Relaxed structures from a DFT study of interstitial Ta in Si3N4 (P31c)

They can include metastable forms and reference structures, such as a clean host or a free molecule. Learned potentials proposed many of the starting structures, and made any amorphous part.

A periodic cell (N48Si36Ta, charge +5), relaxed in HSE06:
85
Lattice="3.8763 -6.7139 5.6197 -7.7525 0 5.6197 -3.8763 -6.7139 -5.6197" pbc="T T T"
N -3.846 -6.746 -3.978
N -2.394 -8.887 -2.552
N -6.314 -6.711 -2.605
N -2.563 -4.665 -2.615
N -1.617 -11.109 -1.309
N -4.976 -9.355 -1.3
N -1.044 -6.484 -1.307
N -8.798 -6.368 -1.299
N -5.539 -4.416 -1.295
N -1.165 -2.611 -1.294
Si -3.519 -8.424 -1.156
N -3.861 -6.749 -1.182
Si -5.487 -6.143 -1.197
Si -2.579 -5.605 -1.163
Si -6.195 -9.627 -0.095
Si -7.951 -7.289 -0.094
Si -1.402 -10.042 0.031
Si -0.228 -7.208 0.029
Si -5.22 -3.288 -0.01
Si -2.302 -2.899 -0.01
N -2.619 -8.852 0.23
N -6.337 -6.74 0.187
N -2.654 -4.599 0.21
N -1.117 -10.792 1.538
N -1.019 -7.082 1.538
N -5.049 -4.137 1.515
N -1.652 -2.325 1.514
N -5.825 -9.033 1.606
Si -10.336 -7.89 1.592
N -8.651 -7.268 1.606
Si -5.525 -7.262 1.593
N -3.903 -6.74 1.642
Si -3.568 -5.021 1.625
Si -1.626 -0.6 1.624
Si 0.331 -11.75 1.657
Si -2.574 -7.856 1.656
N -3.858 -11.227 2.455
N -7.738 -4.467 2.455
N -0.025 -4.49 2.454
Si -4.073 -12.921 2.781
Si -2.285 -10.562 2.818
Si -5.107 -10.163 2.803
Si -0.235 -6.185 2.817
Si -8.029 -6.082 2.804
Si 1.52 -3.939 2.802
Si -6.164 -3.804 2.781
Si -1.385 -3.457 2.78
Si -9.098 -3.435 2.818
Ta -7.752 -8.972 3.001
N -2.747 -8.893 3.003
N 1.441 -6.619 3.002
N -2.639 -4.62 3.015
N -6.543 -2.136 3.014
N -6.62 -11.078 3.067
N -6.48 -6.927 3.068
N -5.079 -9.298 4.312
N -1.039 -6.439 4.324
N -5.598 -4.459 4.321
N -3.897 -6.726 4.438
Si -2.56 -5.62 4.423
Si -7.448 -1.704 4.422
Si -6.456 -12.286 4.464
Si -3.549 -8.408 4.457
Si -5.519 -6.185 4.464
Si 2.262 -6.166 4.456
N -7.75 -8.965 5.075
N -3.873 -2.251 5.186
N 0.003 -8.964 5.322
Si -5.223 -3.264 5.524
Si -6.113 -9.643 5.65
Si -0.221 -7.279 5.61
N -2.639 -8.847 5.828
N 1.427 -6.733 5.828
N -2.651 -4.585 5.807
N -6.505 -2.141 5.807
N -6.536 -11.292 5.85
N -6.341 -6.752 5.85
N -1.042 -7.005 7.134
N -5.606 -9.022 7.158
Si -2.549 -7.845 7.244
Si -3.509 -5.03 7.211
N -4.892 -3.882 7.226
Si -5.501 -7.288 7.276
N -3.87 -6.694 7.262
N -3.859 -6.705 10.057

A periodic cell (N48Si36Ta, charge -4, net moment 1 μB), relaxed in HSE06:
85
Lattice="3.8763 -6.7139 5.6197 -7.7525 0 5.6197 -3.8763 -6.7139 -5.6197" pbc="T T T"
N -4.005 -6.683 -3.994
N -3.187 -8.823 -2.62
N -6.444 -6.601 -2.626
N -2.701 -4.596 -2.612
N -1.698 -11.129 -1.268
N -5.578 -4.341 -1.334
N -1.193 -2.678 -1.32
N -5.15 -9.309 -1.212
N -8.736 -6.538 -1.161
N -1.053 -6.341 -1.217
Si -5.578 -6.062 -1.232
Si -2.586 -5.569 -1.183
Si -3.72 -8.349 -1.094
N -3.949 -6.642 -1.144
Si -1.375 -9.975 -0.038
Si -0.213 -7.245 -0.036
Si -5.197 -3.285 -0.02
Si -2.314 -2.869 -0.019
Si -6.146 -9.634 0.135
N -7.749 -8.956 0.051
N -2.622 -8.771 0.176
Si -7.938 -7.218 0.222
N -6.331 -6.58 0.2
N -2.675 -4.537 0.194
N -1.2 -10.755 1.51
N -5.342 -8.869 1.473
N -0.973 -7.021 1.524
N -9.091 -6.859 1.492
N -4.982 -4.056 1.523
N -1.748 -2.28 1.518
Si 0.256 -11.73 1.618
Si -10.454 -7.875 1.642
Si -2.548 -7.787 1.625
Si -5.534 -7.154 1.638
N -3.814 -6.643 1.627
Si -1.738 -0.536 1.647
Si -3.501 -4.962 1.652
Ta -7.694 -8.898 2.367
N -3.969 -11.104 2.516
N -7.791 -4.601 2.502
N 0.118 -4.44 2.483
Si -4.32 -12.777 2.841
Si -2.386 -10.497 2.774
Si -5.513 -10.132 2.85
Si -7.879 -6.434 2.843
Si -0.153 -6.114 2.772
Si -6.173 -4.071 2.836
Si 1.761 -3.611 2.776
Si -9.103 -3.533 2.774
Si -1.177 -3.336 2.812
N -6.22 -11.874 2.972
N -2.644 -8.797 3.011
N 1.449 -6.74 3.007
N -6.016 -6.181 2.996
N -2.51 -4.558 3.002
N -6.567 -2.287 3.009
N -0.969 -6.401 4.3
N -4.993 -9.33 4.39
Si -3.538 -8.407 4.442
Si 2.244 -6.148 4.427
Si -2.467 -5.557 4.416
N -5.481 -4.304 4.448
Si -7.458 -1.811 4.412
Si -6.403 -12.5 4.54
N -3.773 -6.685 4.501
Si -5.368 -6.017 4.547
N -7.766 -8.943 5.221
N 0.002 -8.947 5.246
Si -6.195 -9.623 5.577
Si -0.238 -7.279 5.601
N -6.625 -11.304 5.777
N -2.598 -8.867 5.808
N -6.292 -6.793 5.79
N 1.381 -6.731 5.801
Si -5.262 -3.285 5.815
N -2.545 -4.627 5.858
N -6.618 -2.199 5.854
N -5.617 -9.09 7.14
N -1.023 -7.101 7.141
N -5.009 -4.471 7.087
Si -5.488 -7.35 7.241
N -3.846 -6.871 7.246
Si -2.533 -7.965 7.278
Si -3.454 -5.165 7.258
N -3.908 -6.823 10.109

A periodic cell (N48Si36Ta, charge +5), relaxed in DD-RSH-CAM:
85
Lattice="3.8763 -6.7139 5.6197 -7.7525 0 5.6197 -3.8763 -6.7139 -5.6197" pbc="T T T"
N -3.845 -6.746 -3.982
N -2.401 -8.889 -2.557
N -6.311 -6.7 -2.613
N -2.559 -4.672 -2.622
N -1.619 -11.109 -1.307
N -4.979 -9.354 -1.297
N -1.043 -6.481 -1.305
N -8.797 -6.372 -1.296
N -5.54 -4.415 -1.294
N -1.166 -2.612 -1.293
Si -3.522 -8.422 -1.155
N -3.861 -6.748 -1.186
Si -5.486 -6.141 -1.201
Si -2.58 -5.605 -1.167
Si -6.198 -9.629 -0.091
Si -7.948 -7.29 -0.09
Si -1.403 -10.042 0.03
Si -0.228 -7.208 0.028
Si -5.219 -3.287 -0.007
Si -2.303 -2.899 -0.007
N -2.611 -8.845 0.224
N -6.332 -6.751 0.181
N -2.667 -4.596 0.203
N -1.119 -10.791 1.537
N -1.017 -7.081 1.537
N -5.052 -4.137 1.518
N -1.651 -2.328 1.518
N -5.829 -9.035 1.613
Si -10.336 -7.889 1.591
N -8.648 -7.27 1.612
Si -5.524 -7.263 1.591
N -3.904 -6.741 1.638
Si -3.57 -5.022 1.622
Si -1.625 -0.602 1.622
Si 0.33 -11.75 1.653
Si -2.573 -7.854 1.653
N -3.86 -11.226 2.473
N -7.738 -4.469 2.473
N -0.023 -4.49 2.472
Si -4.072 -12.919 2.784
Si -2.287 -10.561 2.819
Si -5.109 -10.164 2.809
Si -0.233 -6.184 2.819
Si -8.027 -6.083 2.811
Si 1.52 -3.937 2.809
Si -6.166 -3.804 2.784
Si -1.384 -3.459 2.784
Si -9.099 -3.437 2.82
Ta -7.752 -8.972 3
N -2.754 -8.894 2.996
N 1.444 -6.612 2.995
N -2.632 -4.628 3.008
N -6.553 -2.138 3.007
N -6.615 -11.084 3.063
N -6.477 -6.92 3.064
N -5.077 -9.3 4.314
N -1.037 -6.439 4.326
N -5.595 -4.456 4.324
N -3.896 -6.726 4.435
Si -2.559 -5.622 4.419
Si -7.449 -1.703 4.419
Si -6.456 -12.289 4.464
Si -3.548 -8.407 4.453
Si -5.517 -6.184 4.465
Si 2.263 -6.167 4.452
N -7.75 -8.965 5.073
N -3.873 -2.251 5.205
N 0.003 -8.964 5.337
Si -5.224 -3.261 5.528
Si -6.112 -9.643 5.649
Si -0.221 -7.28 5.612
N -6.546 -11.289 5.844
N -2.63 -8.838 5.822
N -6.338 -6.762 5.844
N 1.431 -6.746 5.821
N -2.663 -4.584 5.801
N -6.498 -2.131 5.8
N -1.04 -7.003 7.137
N -5.606 -9.024 7.157
Si -2.548 -7.842 7.242
Si -3.511 -5.03 7.209
N -4.892 -3.878 7.233
Si -5.499 -7.29 7.272
N -3.87 -6.693 7.258
N -3.86 -6.706 10.053

A periodic cell (N48Si36Ta, charge +4, net moment 1 μB), relaxed in DD-RSH-CAM:
85
Lattice="3.8763 -6.7139 5.6197 -7.7525 0 5.6197 -3.8763 -6.7139 -5.6197" pbc="T T T"
N -3.856 -6.723 -3.979
N -2.482 -8.881 -2.561
N -6.316 -6.684 -2.604
N -2.592 -4.637 -2.607
N -1.627 -11.089 -1.316
N -5.001 -9.34 -1.281
N -8.794 -6.371 -1.282
N -1.045 -6.407 -1.271
N -5.545 -4.4 -1.286
N -1.17 -2.602 -1.284
Si -3.537 -8.409 -1.156
N -3.867 -6.728 -1.176
Si -5.49 -6.128 -1.188
Si -2.58 -5.58 -1.155
Si -6.193 -9.621 -0.055
Si -7.956 -7.269 -0.057
Si -1.383 -10.006 0.019
Si -0.231 -7.22 0.007
Si -5.216 -3.276 0.003
Si -2.307 -2.884 0.004
N -2.622 -8.833 0.223
N -6.332 -6.744 0.193
N -2.685 -4.572 0.218
N -1.13 -10.775 1.531
N -1.013 -7.079 1.534
N -5.06 -4.124 1.529
N -1.663 -2.309 1.531
N -5.802 -9.021 1.624
Si -10.347 -7.869 1.608
N -8.668 -7.231 1.623
Si -5.52 -7.246 1.615
N -3.896 -6.727 1.644
Si -3.579 -5.01 1.635
Si -1.63 -0.58 1.629
Si 0.322 -11.727 1.654
Si -2.57 -7.845 1.652
N -3.861 -11.206 2.483
N -7.755 -4.46 2.485
N -0.056 -4.491 2.481
Si -4.076 -12.896 2.798
Si -2.288 -10.542 2.82
Si -5.122 -10.152 2.842
Si -0.243 -6.187 2.818
Si -8.014 -6.088 2.84
Si 1.48 -3.923 2.81
Si -6.182 -3.805 2.795
Si -9.113 -3.428 2.823
Si -1.4 -3.443 2.8
Ta -7.803 -9.056 2.882
N -2.732 -8.873 3.007
N 1.436 -6.607 3
N -2.651 -4.608 3.025
N -6.553 -2.133 3.021
N -6.593 -11.127 3.062
N -6.441 -6.848 3.063
N -1.042 -6.427 4.333
N -5.594 -4.44 4.335
N -5.02 -9.327 4.356
N -3.893 -6.72 4.448
Si -2.567 -5.611 4.43
Si -7.454 -1.694 4.43
Si -6.452 -12.281 4.47
Si -3.54 -8.406 4.467
Si -5.517 -6.173 4.462
Si 2.26 -6.148 4.452
N -7.75 -8.956 5.082
N 0.003 -8.947 5.345
N -3.881 -2.245 5.282
Si -6.133 -9.618 5.636
Si -0.226 -7.265 5.622
Si -5.242 -3.264 5.551
N -6.553 -11.277 5.845
N -2.613 -8.821 5.836
N -6.339 -6.754 5.843
N 1.426 -6.727 5.825
N -2.669 -4.579 5.816
N -6.507 -2.118 5.815
N -5.618 -9.017 7.163
N -1.04 -6.99 7.152
Si -3.517 -5.044 7.224
N -4.938 -3.934 7.226
Si -2.546 -7.838 7.256
Si -5.51 -7.288 7.27
N -3.874 -6.704 7.266
N -3.865 -6.697 10.061

A periodic cell (N48Si36Ta, charge +3, net moment 2 μB), relaxed in DD-RSH-CAM:
85
Lattice="3.8763 -6.7139 5.6197 -7.7525 0 5.6197 -3.8763 -6.7139 -5.6197" pbc="T T T"
N -3.88 -6.713 -3.979
N -2.535 -8.876 -2.578
N -6.323 -6.704 -2.592
N -2.599 -4.629 -2.611
N -1.712 -11.14 -1.264
N -5.014 -9.337 -1.279
N -8.794 -6.389 -1.28
N -1.04 -6.38 -1.264
N -5.544 -4.402 -1.287
N -1.174 -2.602 -1.286
Si -3.537 -8.409 -1.164
N -3.869 -6.725 -1.176
Si -5.493 -6.131 -1.186
Si -2.579 -5.576 -1.159
Si -1.368 -10.005 -0.013
Si -6.159 -9.631 -0.018
Si -7.967 -7.234 -0.018
Si -0.23 -7.246 -0.013
Si -5.218 -3.282 0.005
Si -2.308 -2.88 0.005
N -2.614 -8.827 0.212
N -6.328 -6.737 0.203
N -2.688 -4.566 0.216
N -1.126 -10.762 1.525
N -1.006 -7.077 1.525
N -5.055 -4.119 1.536
N -1.664 -2.319 1.536
Si 0.316 -11.72 1.643
N -5.683 -9.025 1.608
Si -10.366 -7.853 1.618
Si -2.557 -7.847 1.643
Si -5.495 -7.244 1.618
N -8.73 -7.126 1.607
N -3.876 -6.717 1.641
Si -3.569 -5.005 1.636
Si -1.639 -0.59 1.636
N -3.844 -11.215 2.492
N -0.039 -4.497 2.492
N -7.753 -4.437 2.492
Ta -7.756 -8.954 2.649
Si -4.078 -12.898 2.804
Si -2.278 -10.537 2.813
Si -5.122 -10.172 2.844
Si -0.235 -6.192 2.813
Si -8.017 -6.066 2.843
Si 1.503 -3.912 2.844
Si -6.179 -3.798 2.804
Si -1.38 -3.453 2.804
Si -9.123 -3.419 2.813
N -6.555 -11.187 3.041
N -2.711 -8.868 3.009
N -6.42 -6.799 3.04
N 1.427 -6.651 3.008
N -2.646 -4.605 3.028
N -6.544 -2.126 3.028
N -1.042 -6.431 4.333
N -5.581 -4.424 4.341
N -5.007 -9.342 4.356
N -3.891 -6.721 4.444
Si -2.565 -5.611 4.434
Si -7.455 -1.693 4.433
Si -6.459 -12.288 4.455
Si -3.541 -8.412 4.461
Si -5.516 -6.166 4.455
Si 2.236 -6.161 4.461
N -7.754 -8.954 5.063
N -0.002 -8.954 5.342
N -3.879 -2.241 5.471
Si -6.162 -9.612 5.607
Si -0.234 -7.274 5.624
Si -5.263 -3.285 5.602
N -6.559 -11.281 5.832
N -2.612 -8.823 5.835
N -6.339 -6.756 5.832
N 1.416 -6.76 5.835
N -2.671 -4.585 5.823
N -6.513 -2.113 5.823
N -5.627 -9.023 7.145
N -1.041 -6.998 7.155
Si -3.527 -5.052 7.238
N -4.975 -3.999 7.227
Si -2.551 -7.84 7.256
Si -5.518 -7.296 7.262
N -3.881 -6.718 7.261
N -3.876 -6.704 10.064

A periodic cell (N48Si36Ta, charge +2, net moment 1 μB), relaxed in DD-RSH-CAM:
85
Lattice="3.8763 -6.7139 5.6197 -7.7525 0 5.6197 -3.8763 -6.7139 -5.6197" pbc="T T T"
N -3.879 -6.716 -3.981
N -2.581 -8.878 -2.589
N -6.322 -6.697 -2.596
N -2.614 -4.62 -2.605
N -1.719 -11.135 -1.264
N -5.033 -9.332 -1.273
N -8.79 -6.398 -1.284
N -5.546 -4.399 -1.285
N -1.175 -2.604 -1.286
Si -3.548 -8.411 -1.168
N -3.871 -6.721 -1.175
N -1.038 -6.368 -1.247
Si -5.494 -6.129 -1.186
Si -2.575 -5.575 -1.159
Si -1.358 -9.997 -0.015
Si -6.153 -9.643 0.021
Si -0.226 -7.261 -0.014
Si -7.972 -7.221 0.001
Si -5.218 -3.279 0.006
Si -2.307 -2.879 0.005
N -2.616 -8.824 0.208
N -6.325 -6.733 0.201
N -2.692 -4.561 0.215
N -1.135 -10.774 1.524
N -1.006 -7.071 1.527
N -5.055 -4.113 1.536
N -1.673 -2.318 1.538
Si 0.315 -11.723 1.641
N -5.599 -9.022 1.586
Si -10.353 -7.857 1.618
Si -2.554 -7.844 1.638
Si -5.485 -7.249 1.618
N -8.758 -7.072 1.586
N -3.865 -6.708 1.636
Si -3.569 -5.001 1.637
Si -1.635 -0.588 1.635
N -3.849 -11.208 2.505
Ta -7.741 -8.988 2.466
N -7.756 -4.458 2.511
N -0.052 -4.499 2.509
Si -4.078 -12.89 2.804
Si -2.281 -10.535 2.811
Si -0.233 -6.194 2.812
Si 1.496 -3.902 2.84
Si -6.187 -3.807 2.806
Si -9.119 -3.43 2.812
Si -1.384 -3.448 2.814
Si -5.137 -10.16 2.852
Si -8.011 -6.108 2.852
N -6.542 -11.21 3.038
N -2.698 -8.862 3.011
N -6.39 -6.775 3.029
N 1.427 -6.659 3.008
N -2.651 -4.601 3.03
N -6.551 -2.129 3.022
N -1.04 -6.436 4.332
N -5.574 -4.415 4.339
N -4.994 -9.349 4.371
N -3.885 -6.722 4.441
Si -2.563 -5.613 4.432
Si -7.458 -1.692 4.429
Si -6.456 -12.288 4.453
Si -3.539 -8.414 4.46
Si -5.51 -6.162 4.451
Si 2.236 -6.153 4.456
N -7.752 -8.956 5.121
N -0.001 -8.954 5.339
Si -6.17 -9.604 5.611
Si -0.233 -7.274 5.624
Si -5.282 -3.294 5.627
N -3.883 -2.243 5.569
N -6.557 -11.281 5.832
N -2.604 -8.815 5.834
N -6.333 -6.758 5.826
N 1.418 -6.761 5.831
N -2.663 -4.598 5.817
N -6.524 -2.113 5.816
N -5.609 -9.024 7.15
N -1.033 -7.003 7.157
Si -3.538 -5.015 7.238
N -5.04 -4.071 7.202
Si -2.554 -7.831 7.256
Si -5.506 -7.291 7.258
N -3.873 -6.707 7.26
N -3.878 -6.703 10.063

A periodic cell (N48Si36Ta, charge +1), relaxed in DD-RSH-CAM:
85
Lattice="3.8763 -6.7139 5.6197 -7.7525 0 5.6197 -3.8763 -6.7139 -5.6197" pbc="T T T"
N -3.874 -6.728 -3.982
N -2.588 -8.867 -2.583
N -6.319 -6.692 -2.601
N -2.619 -4.618 -2.606
N -5.033 -9.335 -1.278
N -8.785 -6.408 -1.279
N -5.543 -4.392 -1.287
N -1.183 -2.606 -1.286
N -1.728 -11.145 -1.244
Si -3.551 -8.413 -1.168
N -3.869 -6.719 -1.178
N -1.037 -6.364 -1.244
Si -5.489 -6.124 -1.191
Si -2.574 -5.577 -1.162
Si -1.354 -9.997 -0.008
Si -6.155 -9.646 0.025
Si -0.229 -7.261 -0.008
Si -7.956 -7.223 0.024
Si -5.219 -3.278 0.007
Si -2.31 -2.883 0.008
N -2.615 -8.822 0.209
N -6.317 -6.717 0.189
N -2.7 -4.564 0.213
N -1.141 -10.785 1.53
N -1.018 -7.053 1.53
N -5.053 -4.104 1.539
N -1.677 -2.325 1.54
Si 0.313 -11.736 1.638
N -5.551 -9.039 1.561
Si -10.316 -7.866 1.616
Si -2.568 -7.837 1.638
Si -5.53 -7.28 1.616
N -8.783 -7.003 1.561
N -3.89 -6.715 1.638
Si -3.577 -5.014 1.636
Si -1.627 -0.592 1.637
Ta -7.756 -8.955 2.396
N -3.857 -11.204 2.521
N -7.756 -4.454 2.522
N -0.023 -4.491 2.522
Si -4.082 -12.887 2.813
Si -2.29 -10.533 2.811
Si -5.168 -10.156 2.849
Si -0.226 -6.184 2.812
Si -8.008 -6.113 2.849
Si 1.541 -3.88 2.848
Si -6.187 -3.807 2.813
Si -1.368 -3.455 2.813
Si -9.12 -3.432 2.812
N -6.538 -11.238 3.036
N -2.691 -8.856 3.014
N -6.385 -6.758 3.035
N 1.427 -6.674 3.014
N -2.638 -4.614 3.019
N -6.558 -2.128 3.018
N -1.034 -6.437 4.333
N -5.569 -4.406 4.342
N -4.994 -9.354 4.376
N -3.886 -6.723 4.442
Si -2.56 -5.617 4.428
Si -7.463 -1.694 4.428
Si -6.449 -12.299 4.452
Si -3.544 -8.416 4.458
Si -5.512 -6.151 4.451
Si 2.235 -6.156 4.458
N -7.755 -8.954 5.167
N -0.002 -8.955 5.34
N -3.879 -2.241 5.546
Si -6.176 -9.605 5.612
Si -0.23 -7.275 5.627
Si -5.278 -3.28 5.644
N -6.562 -11.285 5.829
N -2.604 -8.812 5.832
N -6.333 -6.756 5.829
N 1.421 -6.771 5.833
N -2.66 -4.604 5.809
N -6.536 -2.113 5.809
N -5.601 -9.025 7.15
N -1.029 -7.007 7.159
Si -3.541 -5.003 7.236
N -5.055 -4.107 7.18
Si -2.556 -7.828 7.256
Si -5.504 -7.29 7.258
N -3.871 -6.706 7.257
N -3.881 -6.707 10.062

A periodic cell (N48Si36Ta, net moment 1 μB), relaxed in DD-RSH-CAM:
85
Lattice="3.8763 -6.7139 5.6197 -7.7525 0 5.6197 -3.8763 -6.7139 -5.6197" pbc="T T T"
N -3.895 -6.731 -3.984
N -2.602 -8.862 -2.593
N -6.328 -6.687 -2.604
N -2.647 -4.613 -2.599
N -5.042 -9.327 -1.272
N -8.787 -6.404 -1.294
N -5.553 -4.395 -1.288
N -1.199 -2.618 -1.299
N -1.727 -11.151 -1.242
Si -3.552 -8.41 -1.168
N -3.867 -6.718 -1.182
N -1.025 -6.359 -1.224
Si -5.489 -6.126 -1.19
Si -2.559 -5.581 -1.167
Si -1.355 -10.003 -0.003
Si -6.172 -9.622 0.039
Si -0.209 -7.261 -0.013
Si -7.963 -7.2 0.028
Si -5.218 -3.287 0.011
Si -2.314 -2.892 0.002
N -2.618 -8.831 0.209
N -6.313 -6.715 0.19
N -2.7 -4.568 0.213
N -1.154 -10.797 1.532
N -1 -7.059 1.533
N -8.859 -6.936 1.495
N -5.041 -4.098 1.54
N -1.69 -2.328 1.54
Si 0.308 -11.745 1.642
N -5.592 -9.016 1.585
Si -10.327 -7.866 1.588
Si -2.557 -7.834 1.632
Si -5.534 -7.253 1.65
N -3.866 -6.722 1.622
Si -3.576 -5.021 1.639
Si -1.636 -0.595 1.636
Ta -7.879 -8.899 2.353
N -3.872 -11.197 2.513
N -7.77 -4.52 2.544
N -0.019 -4.486 2.532
Si -4.09 -12.884 2.805
Si -2.299 -10.534 2.811
Si -5.192 -10.152 2.846
Si -0.215 -6.182 2.809
Si -6.197 -3.879 2.83
Si 1.557 -3.879 2.841
Si -9.109 -3.476 2.805
Si -1.368 -3.454 2.818
Si -7.928 -6.257 2.86
N -6.547 -11.249 3.035
N -2.689 -8.855 3.011
N 1.431 -6.687 3.011
N -6.178 -6.47 3.016
N -2.63 -4.618 3.023
N -6.578 -2.171 3.003
N -1.013 -6.43 4.336
Si -6.454 -12.307 4.45
N -5.005 -9.344 4.369
Si -2.531 -5.605 4.442
N -5.536 -4.345 4.388
Si -7.479 -1.714 4.405
Si -3.544 -8.409 4.455
N -3.84 -6.711 4.479
Si 2.236 -6.163 4.454
Si -5.442 -6.07 4.49
N -7.76 -8.961 5.197
N -0.005 -8.96 5.33
N -3.893 -2.219 5.55
Si -6.18 -9.607 5.614
Si -0.228 -7.285 5.625
Si -5.293 -3.245 5.69
N -6.576 -11.288 5.824
N -2.604 -8.826 5.824
N -6.307 -6.767 5.816
N 1.418 -6.777 5.829
N -2.644 -4.591 5.823
N -6.588 -2.124 5.799
N -5.59 -9.043 7.15
N -5.097 -4.209 7.148
N -1.03 -7.022 7.156
Si -3.552 -5.018 7.232
Si -2.555 -7.859 7.259
Si -5.494 -7.305 7.254
N -3.858 -6.727 7.265
N -3.884 -6.719 10.054

A periodic cell (N48Si36Ta, charge -1), relaxed in DD-RSH-CAM:
85
Lattice="3.8763 -6.7139 5.6197 -7.7525 0 5.6197 -3.8763 -6.7139 -5.6197" pbc="T T T"
N -3.893 -6.746 -3.987
N -2.695 -8.896 -2.587
N -6.289 -6.814 -2.605
N -2.607 -4.654 -2.602
N -1.706 -11.145 -1.255
N -5.048 -9.373 -1.263
N -1.016 -6.413 -1.269
N -5.393 -4.491 -1.345
N -1.163 -2.68 -1.272
Si -3.571 -8.46 -1.159
N -3.863 -6.777 -1.161
N -8.846 -6.482 -1.204
Si -5.5 -6.196 -1.224
Si -2.572 -5.627 -1.155
Si -1.371 -10.007 0.011
Si -6.188 -9.654 0.01
Si -0.222 -7.266 0.015
Si -2.352 -2.938 0.001
Si -8.007 -7.327 0.055
Si -5.444 -3.27 0.067
N -2.635 -8.847 0.225
N -6.371 -6.693 0.226
N -2.653 -4.632 0.228
N -1.154 -10.83 1.523
N -5.565 -9.049 1.536
N -1.031 -7.008 1.526
N -1.674 -2.38 1.519
Si -2.558 -7.827 1.638
Si -5.505 -7.299 1.649
N -8.795 -7.084 1.583
N -3.888 -6.723 1.633
Si -3.562 -5.017 1.649
N -4.987 -4.071 1.612
Si -1.658 -0.648 1.588
Si 0.307 -11.764 1.652
Si -10.34 -7.876 1.657
N -7.753 -4.504 2.401
N -0.004 -4.498 2.512
N -3.836 -11.168 2.759
Si -7.98 -6.189 2.821
Si -0.242 -6.174 2.838
Si 1.554 -3.865 2.829
Si -6.176 -3.83 2.807
Si -9.105 -3.465 2.809
Si -1.357 -3.481 2.816
Si -2.224 -10.492 2.867
Si -5.253 -10.158 2.855
Si -3.997 -12.886 2.966
N -6.523 -11.323 3.034
N -2.608 -8.821 3.012
N -6.34 -6.71 3.027
N 1.402 -6.689 3.023
N -2.616 -4.649 3.037
N -6.589 -2.145 3.021
N -5.063 -9.356 4.385
N -1.019 -6.393 4.355
Si -5.48 -6.183 4.449
N -5.61 -4.429 4.358
Si -6.477 -12.322 4.452
N -3.885 -6.788 4.456
Si 2.177 -6.184 4.488
Si -2.58 -5.662 4.456
Si -7.47 -1.722 4.461
Si -3.412 -8.585 4.567
Ta -3.695 -11.18 5.132
N -7.781 -8.961 5.333
N -3.881 -2.277 5.348
N -0.039 -9.051 5.351
Si -5.248 -3.305 5.628
Si -6.219 -9.58 5.655
Si -0.432 -7.397 5.683
N -2.237 -8.274 5.827
N -6.322 -6.781 5.832
N 1.349 -6.837 5.824
N -2.702 -4.611 5.839
N -6.506 -2.125 5.833
N -6.497 -11.3 5.856
N -5.588 -9.027 7.181
N -5.059 -4.102 7.165
Si -5.51 -7.29 7.281
N -0.96 -6.914 7.318
N -3.899 -6.686 7.34
Si -3.59 -5.009 7.271
Si -2.488 -7.689 7.382
N -3.921 -6.731 10.103

A periodic cell (N48Si36Ta, charge -2, net moment 1 μB), relaxed in DD-RSH-CAM:
85
Lattice="3.8763 -6.7139 5.6197 -7.7525 0 5.6197 -3.8763 -6.7139 -5.6197" pbc="T T T"
N -3.829 -6.769 -3.963
N -2.637 -8.883 -2.605
N -6.273 -6.689 -2.604
N -2.666 -4.63 -2.558
N -1.649 -11.121 -1.28
N -4.998 -9.336 -1.296
N -8.7 -6.352 -1.266
N -0.964 -6.367 -1.33
N -5.535 -4.401 -1.272
N -1.141 -2.599 -1.256
Si -3.531 -8.422 -1.188
N -3.823 -6.723 -1.16
Si -5.45 -6.145 -1.176
Si -2.498 -5.587 -1.184
Si -1.398 -9.996 -0.016
Si -6.133 -9.605 -0.011
Si -7.922 -7.28 -0.012
Si -0.187 -7.206 -0.036
Si -5.109 -3.284 0
Si -2.24 -2.891 0.023
N -2.666 -8.847 0.223
N -6.268 -6.773 0.2
N -2.622 -4.576 0.207
N -1.04 -6.874 1.442
N -1.161 -10.892 1.477
N -5.505 -9.046 1.506
N -8.729 -7.057 1.516
N -4.914 -4.073 1.531
Si -10.258 -7.876 1.627
Si -2.478 -7.808 1.597
Si -5.445 -7.321 1.641
N -3.824 -6.721 1.639
Si -3.482 -5.027 1.638
N -1.643 -2.328 1.551
Si -1.58 -0.596 1.632
Si 0.333 -11.781 1.669
N 0.809 -8.817 2.138
N -7.531 -4.598 2.287
N -3.792 -11.2 2.433
N 0.055 -4.488 2.503
Si -4.038 -12.858 2.789
Si -2.235 -10.528 2.782
Si -5.131 -10.159 2.802
Si -7.882 -6.163 2.765
Si -0.102 -6.205 2.758
Si -6.105 -3.852 2.796
Si 1.631 -3.869 2.795
Si -1.282 -3.46 2.808
N 1.581 -6.573 2.948
N -6.422 -11.308 3.016
N -2.457 -8.818 2.972
N -6.258 -6.772 3.036
N -2.556 -4.61 3.02
N -6.399 -2.146 3.051
N -4.745 -9.386 4.229
Si -3.426 -8.377 4.34
N -0.94 -6.422 4.314
N -5.5 -4.436 4.333
N -3.781 -6.702 4.428
Si 2.326 -6.143 4.409
Si -2.472 -5.591 4.441
Si -7.392 -1.722 4.411
Si -6.383 -12.255 4.467
Si -5.446 -6.186 4.452
N -7.887 -8.904 5.219
N 0.075 -8.945 5.334
N -3.828 -2.246 5.291
Si -0.145 -7.259 5.61
Si -5.173 -3.293 5.599
N -2.543 -8.843 5.821
N 1.502 -6.76 5.811
N -6.294 -6.747 5.816
N -2.608 -4.571 5.818
N -6.457 -2.137 5.813
N -6.514 -11.294 5.9
Si -6.601 -9.432 6.183
Ta -4.395 -10.062 6.299
N -0.96 -7.022 7.14
N -4.959 -4.071 7.143
Si -5.424 -7.56 7.197
Si -2.524 -7.828 7.276
N -3.794 -6.691 7.25
Si -3.498 -5.02 7.257
Si -5.677 -9.799 8.397
N -3.79 -6.714 10.072
